Relaxed structures: ZrPtSi

One point defect at a time was put into ZrPtSi: Si vacancy; Pt vacancy. The perfect cell has 24 atoms. Its lattice was held, and the atoms relaxed.

A neutral Si vacancy in ZrPtSi (Pnma), 24-atom cell, relaxed in PBE (VASP):
23
Lattice="-6.6519 0 -3.9241 6.6519 0 -3.9241 0 -7.6081 3.9241" pbc="T T T"
Zr 0.165 -1.351 -6.867
Pt -4.332 -0.483 -4.984
Pt -1.009 -3.297 -4.895
Si 1.546 -2.911 -4.919
Si -1.753 -0.903 -4.899
Pt 2.32 -0.483 -4.827
Si 1.822 -6.725 -2.943
Si -1.565 -4.733 -2.943
Pt 0.96 -4.284 -2.943
Zr -3.192 -2.417 -2.943
Zr 3.49 -2.447 -2.943
Zr 0.251 -1.324 -2.943
Zr -3.53 -5.217 -1.095
Zr -0.108 -6.21 -0.992
Pt -1.009 -3.297 -0.991
Si 1.546 -2.911 -0.967
Si -1.753 -0.903 -0.987
Zr 3.122 -5.217 -0.867
Pt -2.259 -7.108 0.981
Pt 4.339 -7.132 0.981
Si -1.606 -4.742 0.981
Pt 0.913 -4.313 0.981
Zr -0.108 -6.21 2.955
